Ru2HfGe2 (I4/mmm)

Ru2HfGe2 was modelled from Co2HfGe2 (I4/mmm) by replacing Co by Ru.

How was it computed?
The geometry is from r2SCAN (our DFT code, 500 eV cutoff) under symmetry constraints. Values from the hybrid HSE06 (our DFT code) and PBEsol (our DFT code) follow a separate relaxation.

Computing times, on virtual CPUs of a shared AMD EPYC server
Method | k-points | One run
r2SCAN (our DFT code) | 9×9×9 | 36 s on 1 CPU
r2SCAN (GPAW) | 9×9×9 | not given
PBEsol (our DFT code) | 9×9×9 | 20 s on 1 CPU
r2SCAN (our DFT code, second run) | 9×9×9 | 82 s on 1 CPU
mBEEF (VASP) | 9×9×9 | not given
HSE12s (our DFT code) | 7×7×7 | 41 s on 4 CPUs
HSE06 (our DFT code) | 7×7×7 | 33 s on 4 CPUs
PBEsol+DMFT (w2dynamics) | 12×12×12 | not given
One run is the wall time to compute the 5-atom cell from scratch, at fixed geometry with those k-points, plus any analysis of its bands, orbitals and charges, which differs between methods. DMFT's k-points and times are for primitive cells, which can have fewer atoms, and one run covers its bands and all the iterations of its loop.

A machine-learned potential finds that this structure, once disturbed, distorts and gains at least 8 meV per atom. HSE06 tends to make a metal's bands too wide and its moments too large, so a GGA is often nearer to measurement. The density of states is a broadened average over interpolated bands, and can be 20% or more from the value at the Fermi level itself.

Where are the atoms?
The crystal is tetragonal (I4/mmm). Its primitive cell in fractional coordinates:
a, b, c = 4.158, 4.158, 5.588 Å; α, β, γ = 111.84°, 68.16°, 90°
Ru 0.75 0.75 0.5
Ru 0.25 0.25 0.5
Ge 0.3747 0.6253 0.2506
Ge 0.6253 0.3747 0.7494
Hf 0 0 0

What is known of its stability?
At 0 K, PBEsol finds no imaginary vibration at the zone centre, though the machine-learned potential PET-OMat-S finds it unstable, with imaginary vibration in a supercell of 40 atoms (down to 52i cm⁻¹).

What does the calculation predict?
Property | Method and value
Formation energy (eV/atom) | r2SCAN gives −0.411, HSE06 gives −0.553, PBEsol gives −0.396
Volume per atom (Å³) | r2SCAN gives 16.43, HSE06 gives 16.32, PBEsol gives 16.23
Bulk modulus (GPa) | PBEsol gives 189
Density of states at E_F (states/eV per atom) | r2SCAN gives 0.31, HSE06 gives 0.25, PBEsol gives 0.37
Shear modulus (GPa) | PBEsol gives 55
Debye temperature from elasticity (K) | PBEsol gives 300

It has no band gap in r2SCAN, and the states at the Fermi level are mainly Ru d and Hf d. It has none in HSE12s or HSE06 either. Dynamical mean-field theory (PBEsol+DMFT in w2dynamics; U = 4.7 eV and J = 0.62 eV on Ru d) describes the paramagnet at 600 K. Such results depend on U and J. The paramagnet is a Fermi liquid. It has a mass enhancement of 1.1 and no large unscreened d moment.